Computed properties of BaAgGa6 (P4/mmm)

The starting structure is a calculated one from the Open Quantum Materials Database.

How was it computed?
The geometry is from PBEsol (VASP, 520 eV cutoff) under symmetry constraints. Values from the machine-learned potential PET-OMat-S, r2SCAN (VASP) and SOGGA11 (VASP) follow a separate relaxation.

Computing times, on virtual CPUs of a shared Intel Xeon server
Method | k-points | One run
PBEsol (VASP) | 9×9×5 | 5 min on 1 CPU
SOGGA11 (VASP) | 9×9×5 | 3.4 min on 2 CPUs
r2SCAN (VASP) | 9×9×5 | 2.6 min on 8 CPUs
PET-OMat-S | n/a | under 1 s on 1 CPU
One run is the wall time to compute the 8-atom cell from scratch, at fixed geometry with those k-points, plus any analysis of its bands, orbitals and charges, which differs between methods.

SOGGA11 is a GGA of the Minnesota family, which keeps the gradient expansion to second order and was otherwise fitted to molecules. The density of states is a broadened average over interpolated bands, and can be 20% or more from the value at the Fermi level itself.

Where are the atoms?
Tetragonal, P4/mmm (No. 123), with a = 4.562 Å, c = 7.888 Å
Ga 2h (1/2, 1/2, 0.161), 4i (0, 1/2, 0.329)
Ag 1b (0, 0, 1/2)
Ba 1a (0, 0, 0)

What does the calculation predict?
Property | PBEsol | PET-OMat-S | r2SCAN | SOGGA11
Formation energy (eV/atom) | −0.324 | −0.278 | n/a | −0.313
Volume per atom (Å³) | 20.52 | 21.99 | 21.08 | 22.29
Bulk modulus (GPa) | 62 | 48 | 60 | n/a
Density of states at E_F (states/eV per atom) | 0.33 | n/a | 0.31 | 0.34
Shear modulus (GPa) | 27 | 20 | 23 | n/a
Debye temperature from elasticity (K) | 245 | 213 | 226 | n/a
Highest phonon at Γ (cm⁻¹) | 212 | 190 | n/a | n/a

It has no band gap in PBEsol. With 11×11×7 k-points in place of 9×9×5, PBEsol gives a density of states at E_F of 0.30 states/eV per atom.

What is known of its stability?
At 0 K, PBEsol finds no imaginary vibration at the zone centre.